RbKSe3 (Cmc21)

This crystal was built from RbKS3 (Cmc21; itself made from K2S3 by substitution) by replacing S by Se.

How was it computed?
VASP relaxed the cell in r2SCAN, with PBE PAW potentials (K_sv, Se, Rb_sv), a 450 eV cutoff, Gaussian smearing of 0.02 eV. That geometry also served for the hybrid HSE06@PBE (GPAW). A copy was also relaxed with PBEsol (VASP) and the machine-learned potential MACE-MPA-0.

Computing times, on virtual CPUs of a shared Intel Xeon server
Method | k-points | One run
r2SCAN (VASP) | 4×4×4 | not given
r2SCAN (GPAW) | 4×4×4 | 8.2 min on 6 CPUs
PBEsol (VASP) | 4×4×4 | not given
rSCAN (GPAW) | 4×4×4 | 5.2 min on 8 CPUs
HSE06@PBE (GPAW) | 3×3×2 | 76 s on 4 CPUs
MACE-MPA-0 | n/a | under 1 s on 1 CPU
One run is the wall time to compute the 10-atom cell from scratch, at fixed geometry with those k-points, plus any analysis of its bands, orbitals and charges, which differs between methods.

What does the calculation predict?
Property | Method and value
Band gap (eV) | r2SCAN gives 1.01, HSE06@PBE gives 1.50, PBEsol gives 0.68
Formation energy (eV/atom) | r2SCAN gives −0.959, PBEsol gives −0.796, MACE-MPA-0 gives −0.817
Volume per atom (Å³) | r2SCAN gives 32.62, PBEsol gives 30.67, MACE-MPA-0 gives 34.76
Bulk modulus (GPa) | MACE-MPA-0 gives 14
Harmonic-mean electron mass (m_e) | r2SCAN gives 0.508, PBEsol gives 0.544
Harmonic-mean hole mass (m_e) | r2SCAN gives 1.89, PBEsol gives 1.21
Highest TO phonon at Γ (cm⁻¹) | PBEsol gives 239, MACE-MPA-0 gives 227

In r2SCAN the gap is indirect; the valence edge is mainly Se p; the conduction edge is mainly Se p.

What is known of its stability?
At 0 K, PBEsol finds no imaginary vibration at the zone centre.

Where are the atoms?
Orthorhombic, Cmc21 (No. 36), with a = 7.857 Å, b = 10.577 Å, c = 7.850 Å
Se 8b (0.237, 0.1630, 0.008), 4a (0, 0.2084, 0.828)
K 4a (0, 0.0999, 0.383)
Rb 4a (0, 0.4234, 0.164)